Computed properties of Nb2Se5 (C2/m)

Nb2Se5 was built from Ta2O5 (C2) by replacing Ta by Nb, then replacing O by Se.

Method
The geometry is from PBE (our DFT code, 420 eV cutoff) under symmetry constraints. Values from the machine-learned potential SevenNet-l3i5 and PBE+D2 (Quantum ESPRESSO) follow a separate relaxation.

Computing times, on virtual CPUs of a shared Intel Xeon (Granite Rapids) server
Method | k-points | One run
PBE (our DFT code) | 6×6×7 | 4.3 min on 1 CPU
PBE+D2 (Quantum ESPRESSO) | 6×6×7 | not given
r2SCAN+rVV10 (VASP) | 6×6×7 | not given
HSE03 (our DFT code) | 4×4×4 | 9.3 min on 2 CPUs
SevenNet-l3i5 | n/a | under 1 s on 1 CPU
One run is the wall time to compute the 7-atom cell from scratch, at fixed geometry with those k-points, plus any analysis of its bands, orbitals and charges, which differs between methods.

A machine-learned potential finds that this structure, once disturbed, distorts and gains at least 66 meV per atom.

Structure
The crystal is monoclinic (C2/m). Its primitive cell in fractional coordinates:
a, b, c = 6.721, 6.721, 7.034 Å; α, β, γ = 117.8°, 117.8°, 81.12°
Se 0.5156 0.4844 0.5
Se 0.5156 0.9844 0
Se 0.9301 0.8989 0.6815
Se 0.1011 0.0699 0.3185
Se 0.0156 0.4844 0
Nb 0.2257 0.1945 0.1189
Nb 0.8055 0.7743 0.8811

Nb has 5 Se at 2.40 to 2.68 Å.

Properties
Formation energy (eV/atom): PBE gives −0.449, SevenNet-l3i5 gives −0.463, PBE+D2 gives −0.287
Volume per atom (Å³): PBE gives 35.40, SevenNet-l3i5 gives 34.79, PBE+D2 gives 33.54
Bulk modulus (GPa): PBE gives 22
Shear modulus (GPa): PBE gives 9
Highest TO phonon at Γ (cm⁻¹): PBE gives 298, SevenNet-l3i5 gives 263

It has no band gap in PBE.

Stability
At 0 K, PBE finds it unstable, with imaginary vibration at the zone centre (down to 82i cm⁻¹).